Crystal record: Y3Au2Zn3 (Cmcm)

The starting structure is a calculated one from the Alexandria database (agm005580044).

Method
We optimised the atoms and lattice with plane-wave r2SCAN in our DFT code, keeping the symmetry. We then ran the hybrid HSE06 (our DFT code) on the result. For comparison we relaxed it with PBEsol (our DFT code) and the machine-learned potential PET-OMAD-S.

Computing times, on virtual CPUs of a shared AMD EPYC server
Method | k-points | One run
r2SCAN (our DFT code) | 8×8×2 | 1.7 min on 2 CPUs
r2SCAN (VASP) | 8×8×2 | not given
PBEsol (our DFT code) | 8×8×2 | 2.1 min on 1 CPU
r2SCAN+SOC (our DFT code) | 8×8×2 | 80 s on 6 CPUs
TASK (VASP) | 8×8×2 | not given
HSE06 (our DFT code) | 8×8×2 | 70 s on 12 CPUs
HSE12 (our DFT code) | 8×8×2 | 77 s on 12 CPUs
PET-OMAD-S | n/a | under 1 s on 1 CPU
One run is the wall time to compute the 16-atom cell from scratch, at fixed geometry with those k-points, plus any analysis of its bands, orbitals and charges, which differs between methods.

HSE06 tends to make a metal's bands too wide and its moments too large, so a GGA is often nearer to measurement. The density of states is a broadened average over interpolated bands, and can be 20% or more from the value at the Fermi level itself.

Structure
data_Y3Au2Zn3
_symmetry_space_group_name_H-M 'Cmcm'
_symmetry_Int_Tables_number 63
_cell_length_a 4.453
_cell_length_b 10.416
_cell_length_c 14.69
_cell_angle_alpha 90
_cell_angle_beta 90
_cell_angle_gamma 90
loop_
_atom_site_label
_atom_site_fract_x
_atom_site_fract_y
_atom_site_fract_z
Zn1 0 0.1532 0.25
Zn2 0 0.1068 0.5402
Y1 0 0.1316 0.75
Y2 0 0.5964 0.103
Au1 0 0.3021 0.1049

Stability
At 0 K, PBEsol finds no imaginary vibration at the zone centre.

Properties
Formation energy (eV/atom): r2SCAN gives −0.650, PBEsol gives −0.600, PET-OMAD-S gives −0.602
Volume per atom (Å³): r2SCAN gives 21.29, PBEsol gives 20.64, PET-OMAD-S gives 20.68
Bulk modulus (GPa): PBEsol gives 84, PET-OMAD-S gives 79
Density of states within 0.4 eV of E_F (states/eV per atom): r2SCAN gives 0.70, HSE06 gives 0.61, PBEsol gives 0.77
Shear modulus (GPa): PBEsol gives 22, PET-OMAD-S gives 23
Debye temperature from elasticity (K): PBEsol gives 197, PET-OMAD-S gives 201
Highest phonon at Γ (cm⁻¹): PBEsol gives 200, PET-OMAD-S gives 199

It has no band gap in r2SCAN. It has none in HSE06 or HSE12 either.